Crystal record: LaZnAg2 (R3m)

This crystal was modelled from LaAuAg2 (R3m) by replacing Au by Zn.

How was it computed?
Structure relaxed by r2SCAN in a DFT program. Relaxed separately: PBEsol.

Computing times, on virtual CPUs of a shared AMD EPYC server
Method | k-points | One run
r2SCAN | 10×10×10 | 66 s on 1 CPU
PBEsol | 10×10×10 | 36 s on 1 CPU
r2SCAN+D3(BJ) | 10×10×10 | 46 s on 1 CPU
HSE06 | 8×8×8 | 71 s on 4 CPUs
One run is the wall time to compute the 4-atom cell from scratch, at fixed geometry with those k-points, plus any analysis of its bands, orbitals and charges, which differs between methods.

The plasma energy is the unscreened one, from the bands' slopes on the Fermi surface, which was sampled on a fine grid of its own, and not on the k-mesh. It is not the plasmon's energy, which is shifted by transitions between bands. Among metals that have been measured, Drude fits to optical data mostly come within 10% of such values for simple and noble metals. They are up to about 40% lower for transition metals and their compounds, and lower still for strongly correlated ones. The mean over directions is a root mean square, and can be far from the value in any one direction: here the values in the basal plane and along c differ by a factor of up to 1.8. The resistivity is only the part that phonons cause in a perfect, ordered crystal, by the Boltzmann equation with harmonic phonons and no thermal expansion. In tests, half of 74 compounds measured 1.1 to 2 times r2SCAN's value, or 1.2 to 2.1 times PBEsol's, in part from their defects. A quarter measured more, carbides often several times as much, and a few about a third less than was computed. With a mean free path under about 3 nm a real metal's resistivity begins to saturate. That is left out, and may be why PBEsol puts titanium's and vanadium's about 25% high. Vanadium's is 60% high in r2SCAN, which makes its coupling too strong. The mean over directions is the inverse of the mean conductivity, and is near a polycrystal's value.

What does the calculation predict?
Formation energy (eV/atom): r2SCAN gives −0.224, PBEsol gives −0.208
Volume per atom (Å³): r2SCAN gives 22.56, PBEsol gives 21.63
Resistivity from phonons at 300 K (mean over directions), in μΩ cm: r2SCAN gives 46.7, PBEsol gives 44.8
Drude plasma energy (mean over directions), in eV: r2SCAN gives 4.75, PBEsol gives 4.78

It has no band gap in r2SCAN. It has none in HSE06 either.

What is known of its stability?
At 0 K, r2SCAN finds no imaginary vibration in a supercell of 108 atoms.

Where are the atoms?
The crystal is trigonal (R3m). Its primitive cell in extended XYZ format, in Å:
4
Lattice="2.3193 1.3391 4.8425 -2.3193 1.3391 4.8425 0 -2.6781 4.8425" pbc="T T T"
Ag 0 0 11.354
Ag 0 0 7.506
La 0 0 14.443
Zn 0 0 3.019